Relaxed structures: MgCoF4

In MgCoF4, every Co atom was replaced by Mn or Ni. Each began in the structure of MgCoF4, and the atoms and the lattice relaxed within its symmetry.

MgMnF4 (Cmmm), spin-polarized, relaxed in PBEsol (VASP):
{"group": "Cmmm", "cell": {"a": 6.736, "b": 6.745, "c": 3.159}, "sites": [["F", "4h", 0.2064, 0, 0.5], ["F", "4i", 0, 0.3122, 0], ["Mg", "2c", 0, 0.5, 0.5], ["Mn", "2a", 0, 0, 0]]}

MgMnF4 (Cmmm), held on the lattice of MgCoF4, spin-polarized, relaxed in PBEsol (VASP):
{"group": "Cmmm", "cell": {"a": 6.547, "b": 6.576, "c": 3.116}, "sites": [["F", "4g", 0.1882, 0.5, 0], ["F", "4j", 0, 0.2078, 0.5], ["Mg", "2c", 0, 0.5, 0.5], ["Mn", "2a", 0, 0, 0]]}
